Relaxed structures: LaRhPtAl2

One point defect at a time was put into LaRhPtAl2: La vacancy; Pt vacancy. The perfect cell has 30 atoms. Its lattice was held, and the atoms relaxed.

A neutral La vacancy in LaRhPtAl2 (P4/nmm), 30-atom cell, relaxed in r2SCAN (VASP):
{"group": "Cmm2", "cell": {"a": 6.169, "b": 18.508, "c": 10.034}, "sites": [["Al", "2a", 0, 0, 0.8892], ["Al", "2b", 0, 0.5, 0.1217], ["Al", "4c", 0.25, 0.25, 0.5017], ["Al", "4e", 0, 0.1624, 0.1174], ["Al", "4e", 0, 0.3342, 0.8844], ["Al", "8f", 0.2411, 0.0814, 0.4936], ["La", "2b", 0, 0.5, 0.7628], ["La", "4e", 0, 0.1653, 0.7651], ["La", "4e", 0, 0.3334, 0.2367], ["Pt", "2a", 0, 0, 0.6339], ["Pt", "2b", 0, 0.5, 0.3703], ["Pt", "4e", 0, 0.1692, 0.3681], ["Pt", "4e", 0, 0.3357, 0.6284], ["Rh", "4c", 0.25, 0.25, 0.0027], ["Rh", "8f", 0.247, 0.4175, 0.9998]]}

A neutral La vacancy in LaRhPtAl2 (P4/nmm), 30-atom cell, relaxed in PBEsol (VASP):
{"group": "Cmm2", "cell": {"a": 6.118, "b": 18.355, "c": 10.012}, "sites": [["Al", "2a", 0, 0, 0.8875], ["Al", "2b", 0, 0.5, 0.1229], ["Al", "4c", 0.25, 0.25, 0.5025], ["Al", "4e", 0, 0.162, 0.1181], ["Al", "4e", 0, 0.3336, 0.883], ["Al", "8f", 0.2418, 0.0819, 0.494], ["La", "2b", 0, 0.5, 0.7636], ["La", "4e", 0, 0.1653, 0.7656], ["La", "4e", 0, 0.333, 0.2362], ["Pt", "2a", 0, 0, 0.6347], ["Pt", "2b", 0, 0.5, 0.3702], ["Pt", "4e", 0, 0.1695, 0.3673], ["Pt", "4e", 0, 0.3358, 0.6296], ["Rh", "4c", 0.25, 0.25, 0.0031], ["Rh", "8f", 0.2463, 0.4176, 0.9987]]}

A neutral Pt vacancy in LaRhPtAl2 (P4/nmm), 30-atom cell, relaxed in r2SCAN (VASP):
{"group": "Cmm2", "cell": {"a": 6.169, "b": 18.508, "c": 10.034}, "sites": [["Al", "2a", 0, 0, 0.8937], ["Al", "2b", 0, 0.5, 0.1215], ["Al", "4c", 0.25, 0.25, 0.5004], ["Al", "4e", 0, 0.1665, 0.1158], ["Al", "4e", 0, 0.3343, 0.8815], ["Al", "8f", 0.2497, 0.4154, 0.4976], ["La", "2a", 0, 0, 0.2406], ["La", "2b", 0, 0.5, 0.7597], ["La", "4e", 0, 0.1691, 0.7597], ["La", "4e", 0, 0.3317, 0.2389], ["Pt", "2b", 0, 0.5, 0.3743], ["Pt", "4e", 0, 0.1649, 0.368], ["Pt", "4e", 0, 0.3352, 0.6317], ["Rh", "4c", 0.25, 0.25, 0.9975], ["Rh", "8f", 0.2479, 0.4167, 0]]}

A neutral Pt vacancy in LaRhPtAl2 (P4/nmm), 30-atom cell, relaxed in PBEsol (VASP):
{"group": "Cmm2", "cell": {"a": 6.118, "b": 18.355, "c": 10.012}, "sites": [["Al", "2a", 0, 0, 0.8847], ["Al", "2b", 0, 0.5, 0.1206], ["Al", "4c", 0.25, 0.25, 0.501], ["Al", "4e", 0, 0.1668, 0.1174], ["Al", "4e", 0, 0.3345, 0.8806], ["Al", "8f", 0.244, 0.0819, 0.5009], ["La", "2a", 0, 0, 0.2362], ["La", "2b", 0, 0.5, 0.761], ["La", "4e", 0, 0.17, 0.7607], ["La", "4e", 0, 0.3331, 0.2398], ["Pt", "2b", 0, 0.5, 0.3726], ["Pt", "4e", 0, 0.165, 0.3685], ["Pt", "4e", 0, 0.3364, 0.631], ["Rh", "4c", 0.25, 0.25, 0.9976], ["Rh", "8f", 0.2497, 0.4169, 0.9988]]}
